Relaxed structures: In4Ga4SSe7

In In4Ga4SSe7, every In atom was replaced by Li, Au or Tl. Each began in the structure of In4Ga4SSe7, and the atoms and the lattice relaxed within its symmetry.

In4Ga4SSe7 (P3m1), relaxed in r2SCAN+D3(BJ) (VASP):
{"group": "P3m1", "cell": {"a": 3.86, "c": 32.992}, "sites": [["Ga", "1b", "1/3", "2/3", 0.0799], ["Ga", "1b", "1/3", "2/3", 0.1537], ["Ga", "1c", "2/3", "1/3", 0.8468], ["Ga", "1c", "2/3", "1/3", 0.9208], ["In", "1b", "1/3", "2/3", 0.5899], ["In", "1b", "1/3", "2/3", 0.6741], ["In", "1c", "2/3", "1/3", 0.3266], ["In", "1c", "2/3", "1/3", 0.4108], ["S", "1b", "1/3", "2/3", 0.9491], ["Se", "1b", "1/3", "2/3", 0.2855], ["Se", "1b", "1/3", "2/3", 0.4519], ["Se", "1b", "1/3", "2/3", 0.8133], ["Se", "1c", "2/3", "1/3", 0.0464], ["Se", "1c", "2/3", "1/3", 0.1873], ["Se", "1c", "2/3", "1/3", 0.5488], ["Se", "1c", "2/3", "1/3", 0.7152]]}

In4Ga4SSe7 (P3m1), relaxed in PBE+D3(BJ) (Quantum ESPRESSO):
{"group": "P3m1", "cell": {"a": 3.879, "c": 32.607}, "sites": [["Ga", "1b", "1/3", "2/3", 0.0793], ["Ga", "1b", "1/3", "2/3", 0.1546], ["Ga", "1c", "2/3", "1/3", 0.8459], ["Ga", "1c", "2/3", "1/3", 0.9213], ["In", "1b", "1/3", "2/3", 0.5891], ["In", "1b", "1/3", "2/3", 0.6746], ["In", "1c", "2/3", "1/3", 0.3262], ["In", "1c", "2/3", "1/3", 0.4116], ["S", "1b", "1/3", "2/3", 0.9503], ["Se", "1b", "1/3", "2/3", 0.284], ["Se", "1b", "1/3", "2/3", 0.4539], ["Se", "1b", "1/3", "2/3", 0.8114], ["Se", "1c", "2/3", "1/3", 0.0449], ["Se", "1c", "2/3", "1/3", 0.1892], ["Se", "1c", "2/3", "1/3", 0.5469], ["Se", "1c", "2/3", "1/3", 0.7168]]}

Li4Ga4SSe7 (P3m1), unstable to distortion according to a learned potential, relaxed in r2SCAN+D3(BJ) (VASP):
{"group": "P3m1", "cell": {"a": 3.999, "c": 26.241}, "sites": [["Ga", "1b", "1/3", "2/3", 0.0955], ["Ga", "1b", "1/3", "2/3", 0.1887], ["Ga", "1c", "2/3", "1/3", 0.8119], ["Ga", "1c", "2/3", "1/3", 0.9054], ["Li", "1b", "1/3", "2/3", 0.5447], ["Li", "1b", "1/3", "2/3", 0.6713], ["Li", "1c", "2/3", "1/3", 0.3302], ["Li", "1c", "2/3", "1/3", 0.4569], ["S", "1b", "1/3", "2/3", 0.9369], ["Se", "1b", "1/3", "2/3", 0.3497], ["Se", "1b", "1/3", "2/3", 0.4395], ["Se", "1b", "1/3", "2/3", 0.7724], ["Se", "1c", "2/3", "1/3", 0.0567], ["Se", "1c", "2/3", "1/3", 0.2284], ["Se", "1c", "2/3", "1/3", 0.5609], ["Se", "1c", "2/3", "1/3", 0.6507]]}

Li4Ga4SSe7 (P3m1), unstable to distortion according to a learned potential, relaxed in PBE+D3(BJ) (Quantum ESPRESSO):
{"group": "P3m1", "cell": {"a": 4.02, "c": 26.061}, "sites": [["Ga", "1b", "1/3", "2/3", 0.0946], ["Ga", "1b", "1/3", "2/3", 0.1893], ["Ga", "1c", "2/3", "1/3", 0.8116], ["Ga", "1c", "2/3", "1/3", 0.9067], ["Li", "1b", "1/3", "2/3", 0.5466], ["Li", "1b", "1/3", "2/3", 0.6711], ["Li", "1c", "2/3", "1/3", 0.3303], ["Li", "1c", "2/3", "1/3", 0.4548], ["S", "1b", "1/3", "2/3", 0.9385], ["Se", "1b", "1/3", "2/3", 0.3492], ["Se", "1b", "1/3", "2/3", 0.4405], ["Se", "1b", "1/3", "2/3", 0.7714], ["Se", "1c", "2/3", "1/3", 0.055], ["Se", "1c", "2/3", "1/3", 0.2296], ["Se", "1c", "2/3", "1/3", 0.5596], ["Se", "1c", "2/3", "1/3", 0.6509]]}

Au4Ga4SSe7 (P3m1), unstable to distortion according to a learned potential, relaxed in PBE+D3(BJ) (Quantum ESPRESSO):
{"group": "P3m1", "cell": {"a": 3.955, "c": 30.133}, "sites": [["Au", "1b", "1/3", "2/3", 0.5776], ["Au", "1b", "1/3", "2/3", 0.6702], ["Au", "1c", "2/3", "1/3", 0.3304], ["Au", "1c", "2/3", "1/3", 0.423], ["Ga", "1b", "1/3", "2/3", 0.0839], ["Ga", "1b", "1/3", "2/3", 0.1655], ["Ga", "1c", "2/3", "1/3", 0.8353], ["Ga", "1c", "2/3", "1/3", 0.9171], ["S", "1b", "1/3", "2/3", 0.9471], ["Se", "1b", "1/3", "2/3", 0.3016], ["Se", "1b", "1/3", "2/3", 0.452], ["Se", "1b", "1/3", "2/3", 0.7994], ["Se", "1c", "2/3", "1/3", 0.0479], ["Se", "1c", "2/3", "1/3", 0.2014], ["Se", "1c", "2/3", "1/3", 0.5486], ["Se", "1c", "2/3", "1/3", 0.6989]]}

Tl4Ga4SSe7 (P3m1), relaxed in r2SCAN+D3(BJ) (VASP):
{"group": "P3m1", "cell": {"a": 3.9, "c": 33.024}, "sites": [["Ga", "1b", "1/3", "2/3", 0.0787], ["Ga", "1b", "1/3", "2/3", 0.1525], ["Ga", "1c", "2/3", "1/3", 0.8479], ["Ga", "1c", "2/3", "1/3", 0.9218], ["S", "1b", "1/3", "2/3", 0.9495], ["Se", "1b", "1/3", "2/3", 0.2815], ["Se", "1b", "1/3", "2/3", 0.4542], ["Se", "1b", "1/3", "2/3", 0.815], ["Se", "1c", "2/3", "1/3", 0.0458], ["Se", "1c", "2/3", "1/3", 0.1855], ["Se", "1c", "2/3", "1/3", 0.5467], ["Se", "1c", "2/3", "1/3", 0.7193], ["Tl", "1b", "1/3", "2/3", 0.5903], ["Tl", "1b", "1/3", "2/3", 0.6756], ["Tl", "1c", "2/3", "1/3", 0.3252], ["Tl", "1c", "2/3", "1/3", 0.4105]]}

Tl4Ga4SSe7 (P3m1), relaxed in PBE+D3(BJ) (Quantum ESPRESSO):
{"group": "P3m1", "cell": {"a": 3.932, "c": 32.487}, "sites": [["Ga", "1b", "1/3", "2/3", 0.0783], ["Ga", "1b", "1/3", "2/3", 0.1539], ["Ga", "1c", "2/3", "1/3", 0.8466], ["Ga", "1c", "2/3", "1/3", 0.9225], ["S", "1b", "1/3", "2/3", 0.9505], ["Se", "1b", "1/3", "2/3", 0.2794], ["Se", "1b", "1/3", "2/3", 0.457], ["Se", "1b", "1/3", "2/3", 0.8129], ["Se", "1c", "2/3", "1/3", 0.0445], ["Se", "1c", "2/3", "1/3", 0.1878], ["Se", "1c", "2/3", "1/3", 0.5438], ["Se", "1c", "2/3", "1/3", 0.7213], ["Tl", "1b", "1/3", "2/3", 0.5886], ["Tl", "1b", "1/3", "2/3", 0.6764], ["Tl", "1c", "2/3", "1/3", 0.3243], ["Tl", "1c", "2/3", "1/3", 0.4121]]}
